Computed properties of Ag6PbO5 (I4mm)

Ag6PbO5 was derived from Na6PbO5 (I4mm) by replacing Na by Ag.

The geometry is from PBE (VASP, 520 eV cutoff) under symmetry constraints. Values from the machine-learned potential MACE-MPA-0 and r2SCAN (VASP) follow a separate relaxation.

Computing times, on virtual CPUs of a shared server
Method | k-points | Work | Runs | Total CPU time
PBE (VASP) | 7×7×7 | 6 cells of 12 atoms, relaxed | 39 | 4 h
r2SCAN (VASP) | 7×7×7 | 2 cells of 12 atoms, relaxed | 18 | 4.5 h
MACE-MPA-0 | n/a | 6 cells of 12 atoms, relaxed, some with phonons and elastic constants | 135 | 1 min
This crystal was computed as one of a series. A total includes any relaxation, mostly from another method's geometry, and further runs for band edges, spin states, other properties or references, whose cells and meshes can differ.

The cell's proportions changed by 22% as it relaxed. A machine-learned potential finds that this structure, once disturbed, distorts and gains at least 43 meV per atom.

data_Ag6PbO5
_symmetry_space_group_name_H-M 'I4mm'
_symmetry_Int_Tables_number 107
_cell_length_a 7.683
_cell_length_b 7.683
_cell_length_c 6.756
_cell_angle_alpha 90
_cell_angle_beta 90
_cell_angle_gamma 90
loop_
_atom_site_label
_atom_site_fract_x
_atom_site_fract_y
_atom_site_fract_z
O1 0 0.2811 0.0123
O2 0 0 0.3919
Ag1 0.1982 0.1982 0.4876
Ag2 0 0.5 0.2585
Pb1 0 0 0.0613

At 0 K, MACE-MPA-0 finds it unstable, with imaginary vibration at the zone centre (down to 44i cm⁻¹).

Method | Formation energy (eV/atom) | Volume per atom (Å³)
PBE | −0.185 | 16.62
MACE-MPA-0 | −0.302 | 16.85
r2SCAN | −0.290 | 15.23

It has no band gap in PBE, and the states at the Fermi level are mainly O p and Ag d. Local-orbital WC in the program SIESTA has no result, as it relaxes the crystal to another structure.